Computed properties of W5TiNi2 (P-4m2)

This crystal was modelled from W5MoAl2 (P-4m2) by replacing Al by Ni, then replacing Mo by Ti.

The DFT code relaxed the cell in r2SCAN, with the DFT code's soft PAW datasets, plane waves to 500 eV, Gaussian smearing of 0.1 eV. A copy was also relaxed with the hybrid HSE06 and PBEsol.

Computing times, on virtual CPUs of a shared AMD EPYC server
Method | k-points | One run
r2SCAN | 8×8×8 | 1.8 min on 1 CPU
PBEsol | 8×8×8 | 68 s on 1 CPU
r2SCAN+rVV10 | 8×8×8 | 56 s on 1 CPU
HSE06 | 7×7×7 | 60 s on 6 CPUs
HSEsol | 7×7×7 | 63 s on 6 CPUs
One run is the wall time to compute the 8-atom cell from scratch, at fixed geometry with those k-points, plus any analysis of its bands, orbitals and charges, which differs between methods.

The properties listed below are for a state with no moment on Ni. HSE06 tends to make a metal's bands too wide and its moments too large, so a GGA is often nearer to measurement. The density of states is a broadened average over interpolated bands, and can be 20% or more from the value at the Fermi level itself.

The crystal is tetragonal (P-4m2). Its primitive cell in JSON:
{"lattice_angstrom": [[4.906, 0.0, 0.0], [0.0, 4.906, 0.0], [0.0, 0.0, 4.8503]], "species": ["Ni", "Ni", "Ti", "W", "W", "W", "W", "W"], "fractional": [[0.5, 0.0, 0.735], [0.0, 0.5, 0.265], [0.0, 0.0, 0.5], [0.0, 0.0, 0.0], [0.5, 0.2488, 0.2418], [0.2488, 0.5, 0.7582], [0.5, 0.7512, 0.2418], [0.7512, 0.5, 0.7582]]}

Property | Method and value
Formation energy (eV/atom) | r2SCAN gives 0.096, HSE06 gives 0.186, PBEsol gives 0.048
Volume per atom (Å³) | r2SCAN gives 14.59, HSE06 gives 14.52, PBEsol gives 14.40
Density of states at E_F (states/eV per atom) | r2SCAN gives 1.12, HSE06 gives 0.69, PBEsol gives 1.18

It has no band gap in r2SCAN, and the states at the Fermi level are mainly W d and Ni d. It has none in HSE06 or HSEsol either.

At 0 K, the machine-learned potential PET-OMat-S finds no imaginary vibration in a supercell of 64 atoms. In r2SCAN it is unstable against its elements.